Orthorhombic Ag2HgGeS2Te2 from first principles

Ag2HgGeS2Te2 was derived from Ag2HgGeS2Te2 (Fmm2) by rearranging the Ag and Hg atoms into a pattern of space group Aem2.

Method
Structure relaxed by r2SCAN in the program VASP. Also run on that structure: the hybrid HSE06 (VASP). Relaxed separately: PBEsol (VASP).

Computing times, on virtual CPUs of a shared Intel Xeon server
Method | k-points | One run
r2SCAN (VASP) | 5×5×4 | not given
r2SCAN (GPAW) | 5×5×4 | 22 min on 8 CPUs
PBEsol (VASP) | 5×5×4 | not given
TASK (VASP) | 5×5×4 | not given
HSE06 (VASP) | 3×3×2 | not given
One run is the wall time to compute the 16-atom cell from scratch, at fixed geometry with those k-points, plus any analysis of its bands, orbitals and charges, which differs between methods.

Spin-orbit coupling is left out of the properties listed below, though the crystal holds Hg and Te. The formation energy's elemental references include the S8 molecule.

Structure
data_Ag2HgGeS2Te2
_symmetry_space_group_name_H-M 'Aem2'
_symmetry_Int_Tables_number 39
_cell_length_a 8.637
_cell_length_b 8.802
_cell_length_c 11.597
_cell_angle_alpha 90
_cell_angle_beta 90
_cell_angle_gamma 90
loop_
_atom_site_label
_atom_site_fract_x
_atom_site_fract_y
_atom_site_fract_z
S1 0.0458 0.25 0.3615
S2 0.4818 0.25 0.3626
Ge1 0.2602 0.25 0.4691
Ag1 0 0 0.2696
Hg1 0.5 0 0.2282
Te1 0.232 0.0101 0.5983
Ag2 0.2365 0.25 0.9627

Properties
Band gap (eV): r2SCAN gives 0.46, HSE06 gives 0.99, PBEsol gives 0.02
Formation energy (eV/atom): r2SCAN gives −0.183, PBEsol gives −0.116
Volume per atom (Å³): r2SCAN gives 27.55, PBEsol gives 26.60
Harmonic-mean electron mass (m_e): r2SCAN gives 0.073

In r2SCAN the gap is nearly direct in this ordered cell; the valence edge is mainly Te p and Ag d.

Stability
At 0 K, the machine-learned potential PET-OMat-S finds a vibration that is very soft or unstable. In r2SCAN another ordering, of space group C2, lies 4 meV/atom lower.